Relaxed structures: InNbO4

A uniaxial stress strained InNbO4 along [100]. Positive strain is tensile. The atoms and the rest of the lattice relaxed, so that the only stress is the imposed one.

InNbO4 (P2/c), -1.6% uniaxial strain along [100], relaxed in r2SCAN (VASP):
{"group": "P2/c", "cell": {"a": 4.784, "b": 5.845, "c": 5.187, "beta": 91.01}, "sites": [["In", "2e", 0, 0.1782, 0.75], ["Nb", "2f", 0.5, 0.3249, 0.25], ["O", "4g", 0.241, 0.1201, 0.0991], ["O", "4g", 0.2835, 0.3972, 0.5617]]}

InNbO4 (P2/c), -1.6% uniaxial strain along [100], relaxed in PBEsol (VASP):
{"group": "P2/c", "cell": {"a": 4.773, "b": 5.84, "c": 5.174, "beta": 91.0}, "sites": [["In", "2e", 0, 0.1773, 0.75], ["Nb", "2f", 0.5, 0.3268, 0.25], ["O", "4g", 0.2411, 0.1206, 0.0998], ["O", "4g", 0.2839, 0.3978, 0.5627]]}

InNbO4 (P2/c), -0.8% uniaxial strain along [100], relaxed in r2SCAN (VASP):
{"group": "P2/c", "cell": {"a": 4.823, "b": 5.825, "c": 5.172, "beta": 91.02}, "sites": [["In", "2e", 0, 0.1798, 0.75], ["Nb", "2f", 0.5, 0.3234, 0.25], ["O", "4g", 0.2408, 0.1195, 0.099], ["O", "4g", 0.2844, 0.3974, 0.5615]]}

InNbO4 (P2/c), -0.8% uniaxial strain along [100], relaxed in PBEsol (VASP):
{"group": "P2/c", "cell": {"a": 4.812, "b": 5.819, "c": 5.16, "beta": 91.01}, "sites": [["In", "2e", 0, 0.1789, 0.75], ["Nb", "2f", 0.5, 0.3252, 0.25], ["O", "4g", 0.2408, 0.12, 0.0996], ["O", "4g", 0.2849, 0.398, 0.5625]]}

InNbO4 (P2/c), +0.8% uniaxial strain along [100], relaxed in r2SCAN (VASP):
{"group": "P2/c", "cell": {"a": 4.901, "b": 5.783, "c": 5.143, "beta": 91.02}, "sites": [["In", "2e", 0, 0.183, 0.75], ["Nb", "2f", 0.5, 0.3204, 0.25], ["O", "4g", 0.2404, 0.1184, 0.0986], ["O", "4g", 0.2863, 0.3977, 0.5613]]}

InNbO4 (P2/c), +0.8% uniaxial strain along [100], relaxed in PBEsol (VASP):
{"group": "P2/c", "cell": {"a": 4.889, "b": 5.776, "c": 5.131, "beta": 91.0}, "sites": [["In", "2e", 0, 0.1822, 0.75], ["Nb", "2f", 0.5, 0.3221, 0.25], ["O", "4g", 0.2404, 0.1188, 0.0993], ["O", "4g", 0.2869, 0.3983, 0.5623]]}

InNbO4 (P2/c), +1.6% uniaxial strain along [100], relaxed in r2SCAN (VASP):
{"group": "P2/c", "cell": {"a": 4.94, "b": 5.763, "c": 5.129, "beta": 91.02}, "sites": [["In", "2e", 0, 0.1845, 0.75], ["Nb", "2f", 0.5, 0.3189, 0.25], ["O", "4g", 0.2403, 0.1179, 0.0984], ["O", "4g", 0.2872, 0.3978, 0.5612]]}

InNbO4 (P2/c), +1.6% uniaxial strain along [100], relaxed in PBEsol (VASP):
{"group": "P2/c", "cell": {"a": 4.928, "b": 5.756, "c": 5.117, "beta": 91.0}, "sites": [["In", "2e", 0, 0.1837, 0.75], ["Nb", "2f", 0.5, 0.3207, 0.25], ["O", "4g", 0.2402, 0.1184, 0.0991], ["O", "4g", 0.2879, 0.3984, 0.5623]]}

InNbO4 (P2/c), +1.6% uniaxial strain along [100], other dimensions held, relaxed in r2SCAN (VASP):
{"group": "P2/c", "cell": {"a": 4.94, "b": 5.804, "c": 5.158, "beta": 91.04}, "sites": [["In", "2e", 0, 0.1828, 0.75], ["Nb", "2f", 0.5, 0.3208, 0.25], ["O", "4g", 0.2401, 0.1201, 0.0992], ["O", "4g", 0.288, 0.3965, 0.5618]]}

InNbO4 (P2/c), +1.6% uniaxial strain along [100], other dimensions held, relaxed in PBEsol (VASP):
{"group": "P2/c", "cell": {"a": 4.928, "b": 5.797, "c": 5.145, "beta": 91.03}, "sites": [["In", "2e", 0, 0.1817, 0.75], ["Nb", "2f", 0.5, 0.3226, 0.25], ["O", "4g", 0.24, 0.1207, 0.1], ["O", "4g", 0.2887, 0.397, 0.563]]}
